Relaxed structures: Ti4O5

Films of Ti4O5 with (001) faces were cut to different thicknesses. Each has the bulk's composition, and bare surfaces. The in-plane lattice was held at the bulk's, and all atoms relaxed.

The (001) surface of Ti4O5 (I4/m), 4.1 Å film, relaxed in r2SCAN (VASP):
18
Lattice="6.6112 0 0 0 6.6112 0 0 0 15.0637" pbc="T T F"
O 3.306 3.306 6.291
O 4.501 0.638 6.388
O 0.638 2.111 6.388
O 5.973 4.501 6.388
O 2.111 5.973 6.388
Ti 2.524 1.362 6.659
Ti 5.249 2.524 6.659
Ti 1.362 4.087 6.659
Ti 4.087 5.249 6.659
Ti 4.668 0.781 8.405
Ti 0.781 1.944 8.405
Ti 5.83 4.668 8.405
Ti 1.944 5.83 8.405
O 2.668 1.195 8.676
O 5.416 2.668 8.676
O 1.195 3.944 8.676
O 3.944 5.416 8.676
O 0 0 8.773

The (001) surface of Ti4O5 (I4/m), 4.1 Å film, relaxed in PBEsol (Quantum ESPRESSO):
18
Lattice="6.5387 0 0 0 6.5387 0 0 0 15.0637" pbc="T T F"
O 3.269 3.269 6.29
O 4.472 0.652 6.386
O 0.652 2.067 6.386
O 5.887 4.472 6.386
O 2.067 5.887 6.386
Ti 2.526 1.328 6.669
Ti 5.211 2.526 6.669
Ti 1.328 4.013 6.669
Ti 4.013 5.211 6.669
Ti 4.597 0.744 8.395
Ti 0.744 1.942 8.395
Ti 5.795 4.597 8.395
Ti 1.942 5.795 8.395
O 2.617 1.202 8.678
O 5.336 2.617 8.678
O 1.202 3.922 8.678
O 3.922 5.336 8.678
O 0 0 8.773

The (001) surface of Ti4O5 (I4/m), 6.2 Å film, relaxed in r2SCAN (VASP):
27
Lattice="6.6112 0 0 0 6.6112 0 0 0 17.1275" pbc="T T F"
O 3.306 3.306 6.225
O 4.494 0.636 6.425
O 0.636 2.117 6.425
O 5.975 4.494 6.425
O 2.117 5.975 6.425
Ti 2.55 1.394 6.627
Ti 5.217 2.55 6.627
Ti 1.394 4.061 6.627
Ti 4.061 5.217 6.627
O 0 0 8.564
Ti 4.72 0.656 8.564
O 2.685 1.334 8.564
Ti 0.656 1.891 8.564
O 5.278 2.685 8.564
O 1.334 3.927 8.564
Ti 5.955 4.72 8.564
O 3.927 5.278 8.564
Ti 1.891 5.955 8.564
Ti 2.55 1.394 10.501
Ti 5.217 2.55 10.501
Ti 1.394 4.061 10.501
Ti 4.061 5.217 10.501
O 4.494 0.636 10.702
O 0.636 2.117 10.702
O 5.975 4.494 10.702
O 2.117 5.975 10.702
O 3.306 3.306 10.902

The (001) surface of Ti4O5 (I4/m), 6.2 Å film, relaxed in PBEsol (Quantum ESPRESSO):
27
Lattice="6.5387 0 0 0 6.5387 0 0 0 17.1275" pbc="T T F"
O 3.269 3.269 6.249
O 4.471 0.638 6.421
O 0.638 2.068 6.421
O 5.901 4.471 6.421
O 2.068 5.901 6.421
Ti 2.54 1.35 6.654
Ti 5.189 2.54 6.654
Ti 1.35 3.999 6.654
Ti 3.999 5.189 6.654
O 0 0 8.564
Ti 4.629 0.613 8.564
O 2.629 1.38 8.564
Ti 0.613 1.91 8.564
O 5.159 2.629 8.564
O 1.38 3.91 8.564
Ti 5.925 4.629 8.564
O 3.91 5.159 8.564
Ti 1.91 5.925 8.564
Ti 2.54 1.35 10.474
Ti 5.189 2.54 10.474
Ti 1.35 3.999 10.474
Ti 3.999 5.189 10.474
O 4.471 0.638 10.707
O 0.638 2.068 10.707
O 5.901 4.471 10.707
O 2.068 5.901 10.707
O 3.269 3.269 10.879

The (001) surface of Ti4O5 (I4/m), 8.3 Å film, relaxed in r2SCAN (VASP):
36
Lattice="6.6112 0 0 0 6.6112 0 0 0 19.1912" pbc="T T F"
O 3.306 3.306 6.306
O 4.503 0.62 6.361
O 0.62 2.108 6.361
O 5.991 4.503 6.361
O 2.108 5.991 6.361
Ti 2.504 1.37 6.603
Ti 5.241 2.504 6.603
Ti 1.37 4.107 6.603
Ti 4.107 5.241 6.603
Ti 4.734 0.698 8.42
Ti 0.698 1.877 8.42
Ti 5.913 4.734 8.42
Ti 1.877 5.913 8.42
O 0 0 8.533
O 2.694 1.25 8.606
O 5.361 2.694 8.606
O 1.25 3.917 8.606
O 3.917 5.361 8.606
O 4.556 0.611 10.585
O 0.611 2.055 10.585
O 6 4.556 10.585
O 2.055 6 10.585
O 3.306 3.306 10.658
Ti 2.607 1.428 10.771
Ti 5.183 2.607 10.771
Ti 1.428 4.004 10.771
Ti 4.004 5.183 10.771
Ti 4.676 0.801 12.588
Ti 0.801 1.935 12.588
Ti 5.81 4.676 12.588
Ti 1.935 5.81 12.588
O 2.686 1.198 12.83
O 5.414 2.686 12.83
O 1.198 3.926 12.83
O 3.926 5.414 12.83
O 0 0 12.885

The (001) surface of Ti4O5 (I4/m), 8.3 Å film, relaxed in PBEsol (Quantum ESPRESSO):
36
Lattice="6.5387 0 0 0 6.5387 0 0 0 19.1912" pbc="T T F"
O 3.269 3.269 6.324
O 4.47 0.629 6.382
O 0.629 2.068 6.382
O 5.91 4.47 6.382
O 2.068 5.91 6.382
Ti 2.51 1.345 6.629
Ti 5.194 2.51 6.629
Ti 1.345 4.028 6.629
Ti 4.028 5.194 6.629
Ti 4.678 0.672 8.44
Ti 0.672 1.861 8.44
Ti 5.867 4.678 8.44
Ti 1.861 5.867 8.44
O 0 0 8.543
O 2.656 1.257 8.615
O 5.282 2.656 8.615
O 1.257 3.883 8.615
O 3.883 5.282 8.615
O 4.526 0.613 10.576
O 0.613 2.013 10.576
O 3.269 3.269 10.648
O 5.926 4.526 10.576
O 2.013 5.926 10.576
Ti 2.598 1.408 10.751
Ti 5.131 2.598 10.751
Ti 1.408 3.941 10.751
Ti 3.941 5.131 10.751
Ti 4.614 0.759 12.562
Ti 0.759 1.925 12.562
Ti 5.78 4.614 12.562
Ti 1.925 5.78 12.562
O 2.641 1.201 12.809
O 5.338 2.641 12.809
O 1.201 3.898 12.809
O 3.898 5.338 12.809
O 0 0 12.867
